Crystal record: LaAgPbSb (P4/nmm)

The starting structure is that of DyAgSb2 (P4/nmm), with half of the Sb replaced by Pb and Dy replaced by La in one ordered arrangement.

PBE: plane-wave DFT (VASP), gave the structure
PET-OMAD-S: machine-learned potential, relaxed for itself

Computing times, on virtual CPUs of a shared server
Method | k-points | One run
PBE (VASP) | 8×8×4 | 5 min on 1 CPU
PET-OMAD-S | n/a | under 1 s on 1 CPU
One run is the wall time to compute the 8-atom cell from scratch, at fixed geometry with those k-points, plus any analysis of its bands, orbitals and charges, which differs between methods.

The density of states is a broadened average over interpolated bands, and can be 20% or more from the value at the Fermi level itself. The k-mesh alone can make changes of about 3% in the density of states, so its trend here is hardly resolved.

Property | PBE | PET-OMAD-S
Formation energy (eV/atom) | −0.503 | −0.522
Volume per atom (Å³) | 27.56 | 26.00
Bulk modulus (GPa) | n/a | 58
Density of states at E_F (states/eV per atom) | 0.61 | n/a

It has no band gap in PBE.

At 0 K, PET-OMAD-S finds no imaginary vibration in a supercell of 32 atoms.

The crystal is tetragonal (P4/nmm). Its primitive cell in POSCAR format:
LaAgPbSb
1.0
0 -3.2998 3.2998
0 3.2998 3.2998
-10.1241 0 0
Ag Sb La Pb
2 2 2 2
Direct
0 0 0
0.5 0.5 0
0 0 0.5
0.5 0.5 0.5
0.5 0 0.2567
0 0.5 0.7433
0.5 0 0.8232
0 0.5 0.1768